Relaxed structures: Co2Ni2GeSi3

In Co2Ni2GeSi3, every Ni atom was replaced by Pd or Pt. Each began in the structure of Co2Ni2GeSi3, and the atoms and the lattice relaxed within its symmetry.

Co2Ni2GeSi3 (Pm), relaxed in RPBE (SIESTA):
{"group": "Pm", "cell": {"a": 5.351, "b": 3.171, "c": 5.934, "beta": 90.0}, "sites": [["Co", "1b", 0.4961, 0.5, 0.3103], ["Co", "1b", 0.9907, 0.5, 0.1997], ["Ge", "1b", 0.316, 0.5, 0.9327], ["Ni", "1a", 0.5115, 0, 0.6833], ["Ni", "1a", 0.9916, 0, 0.8032], ["Si", "1a", 0.1862, 0, 0.4245], ["Si", "1a", 0.69, 0, 0.0843], ["Si", "1b", 0.8179, 0.5, 0.562]]}

Co2Pd2GeSi3 (Pm), relaxed in RPBE (SIESTA):
{"group": "Pm", "cell": {"a": 5.477, "b": 3.283, "c": 6.232, "beta": 90.51}, "sites": [["Co", "1b", 0.4986, 0.5, 0.6964], ["Co", "1b", 0.9928, 0.5, 0.794], ["Ge", "1b", 0.3245, 0.5, 0.0485], ["Pd", "1a", 0.4988, 0, 0.3267], ["Pd", "1a", 0.9872, 0, 0.1918], ["Si", "1a", 0.1841, 0, 0.5958], ["Si", "1a", 0.6945, 0, 0.8923], ["Si", "1b", 0.8195, 0.5, 0.4543]]}

Co2Pt2GeSi3 (Pm), relaxed in RPBE (SIESTA):
{"group": "Pm", "cell": {"a": 5.42, "b": 3.423, "c": 6.108, "beta": 90.71}, "sites": [["Co", "1b", 0.5006, 0.5, 0.7017], ["Co", "1b", 0.9942, 0.5, 0.7893], ["Ge", "1b", 0.3261, 0.5, 0.0555], ["Pt", "1a", 0.4961, 0, 0.3323], ["Pt", "1a", 0.9855, 0, 0.1901], ["Si", "1a", 0.1819, 0, 0.602], ["Si", "1a", 0.6971, 0, 0.8848], ["Si", "1b", 0.8185, 0.5, 0.4443]]}

Co2Pd2GeSi3 (Pm), held on the lattice of Co2Ni2GeSi3, relaxed in PBEsol (VASP):
{"group": "Pm", "cell": {"a": 5.217, "b": 3.158, "c": 5.787, "beta": 90.03}, "sites": [["Co", "1b", 0.4921, 0.5, 0.3095], ["Co", "1b", 0.9878, 0.5, 0.1966], ["Ge", "1b", 0.3261, 0.5, 0.9508], ["Pd", "1a", 0.5053, 0, 0.6784], ["Pd", "1a", 0.9966, 0, 0.8108], ["Si", "1a", 0.1809, 0, 0.4012], ["Si", "1a", 0.6867, 0, 0.1058], ["Si", "1b", 0.8245, 0.5, 0.5469]]}

Co2Pd2GeSi3 (Pm), held on the lattice of Co2Ni2GeSi3, relaxed in RPBE (SIESTA):
{"group": "Pm", "cell": {"a": 5.35, "b": 3.172, "c": 5.933, "beta": 90.0}, "sites": [["Co", "1b", 0.494, 0.5, 0.3095], ["Co", "1b", 0.9882, 0.5, 0.1982], ["Ge", "1b", 0.3265, 0.5, 0.9525], ["Pd", "1a", 0.5048, 0, 0.6768], ["Pd", "1a", 0.9934, 0, 0.8097], ["Si", "1a", 0.1807, 0, 0.4045], ["Si", "1a", 0.6876, 0, 0.104], ["Si", "1b", 0.8248, 0.5, 0.5449]]}
